Crystal record: Pd6TeSe3 (R3)

Pd6TeSe3 was built from Pd3Te2 (R32) by replacing 75% of the Te by Se in an ordered pattern.

We optimised the atoms and lattice with plane-wave r2SCAN in our DFT code, keeping the symmetry. For comparison we relaxed it with PBEsol (our DFT code), the machine-learned potential PET-OMat-S and TM (VASP).

Computing times, on virtual CPUs of a shared AMD EPYC server
Method | k-points | One run
r2SCAN (our DFT code) | 6×6×6 | 2.5 min on 1 CPU
PBEsol (our DFT code) | 6×6×6 | 77 s on 1 CPU
TM (VASP) | 6×6×6 | not given
PET-OMat-S | n/a | under 1 s on 1 CPU
One run is the wall time to compute the 10-atom cell from scratch, at fixed geometry with those k-points, plus any analysis of its bands, orbitals and charges, which differs between methods.

TM is Tao and Mo's meta-GGA, which comes from an expansion of the density matrix. The density of states is a broadened average over interpolated bands, and can be 20% or more from the value at the Fermi level itself.

The crystal is trigonal (R3). Its primitive cell in extended XYZ format, in Å:
10
Lattice="0 -3.7832 -5.254 3.2763 -1.8916 5.254 -3.2763 -1.8916 5.254" pbc="T T T"
Pd 1.61 -3.857 2.645
Pd -1.627 -5.674 0.02
Pd -0.741 -2.352 2.645
Pd 2.451 -4.246 0.02
Pd -0.869 -5.14 2.645
Pd -0.824 -1.429 0.02
Se 0 -3.783 -3.286
Se 0 -3.783 4.633
Se 0 -3.783 0.625
Te 0 -3.783 8.422

Property | Method and value
Formation energy (eV/atom) | r2SCAN gives −0.337, PBEsol gives −0.321, PET-OMat-S gives −0.312, TM gives −0.263
Volume per atom (Å³) | r2SCAN gives 19.54, PBEsol gives 18.92, PET-OMat-S gives 19.99, TM gives 19.00
Bulk modulus (GPa) | PBEsol gives 103, PET-OMat-S gives 86
Density of states within 0.4 eV of E_F (states/eV per atom) | r2SCAN gives 0.38, PBEsol gives 0.37, TM gives 0.38
Shear modulus (GPa) | PBEsol gives 34, PET-OMat-S gives 26
Debye temperature from elasticity (K) | PBEsol gives 246, PET-OMat-S gives 220

It has no band gap in r2SCAN, and the states at the Fermi level are mainly Pd d and Se p.

At 0 K, r2SCAN finds no imaginary vibration at the zone centre.